Relaxed structures: Mg3La4Sc

The outermost plane of La on both faces of a (110) film of Mg3La4Sc was replaced by Y, Sm or Gd. The film has 32 atoms in its cell. They relaxed, at the in-plane lattice that an earlier step gave it.

A (110) film of Mg3La4Sc, about 11 Å thick, relaxed in PBEsol:
32
Lattice="15.8717 0 0 0 5.477 0 0 0 21.2153" pbc="T T F"
La 2.115 2.738 6.367
La 13.757 2.738 6.367
La 5.921 2.738 6.461
La 9.951 2.738 6.461
Mg 7.936 0 6.649
Mg 3.937 0 6.69
Mg 11.935 0 6.69
Sc 0 0 6.966
Sc 0 2.738 8.788
Mg 3.945 2.738 9.102
Mg 7.936 2.738 9.105
Mg 11.927 2.738 9.102
La 1.946 0 9.396
La 5.959 0 9.369
La 9.913 0 9.369
La 13.926 0 9.396
La 1.946 2.738 11.819
La 5.959 2.738 11.846
La 9.913 2.738 11.846
La 13.926 2.738 11.819
Mg 3.945 0 12.114
Mg 7.936 0 12.11
Mg 11.927 0 12.114
Sc 0 0 12.427
Sc 0 2.738 14.249
Mg 3.937 2.738 14.526
Mg 11.935 2.738 14.526
Mg 7.936 2.738 14.566
La 2.115 0 14.849
La 5.921 0 14.754
La 9.951 0 14.754
La 13.757 0 14.849

A (110) film of Mg3La4Sc, about 11 Å thick, with Y for the outermost La, relaxed in PBEsol:
32
Lattice="15.8717 0 0 0 5.477 0 0 0 21.4845" pbc="T T F"
Mg 7.936 0 6.481
Mg 3.996 0 6.647
Mg 11.875 0 6.647
Y 2.2 2.738 6.887
Y 6.035 2.738 6.918
Y 9.836 2.738 6.918
Y 13.672 2.738 6.887
Sc 0 0 7.043
Sc 0 2.738 9.08
La 6.011 0 9.234
La 9.861 0 9.234
La 2.005 0 9.448
La 13.867 0 9.448
Mg 4.09 2.738 9.45
Mg 7.936 2.738 9.519
Mg 11.782 2.738 9.45
Mg 4.09 0 12.034
Mg 7.936 0 11.966
Mg 11.782 0 12.034
La 2.005 2.738 12.036
La 13.867 2.738 12.036
La 6.011 2.738 12.25
La 9.861 2.738 12.25
Sc 0 0 12.404
Sc 0 2.738 14.441
Y 2.2 0 14.597
Y 6.035 0 14.566
Y 9.836 0 14.566
Y 13.672 0 14.597
Mg 3.996 2.738 14.837
Mg 11.875 2.738 14.837
Mg 7.936 2.738 15.003
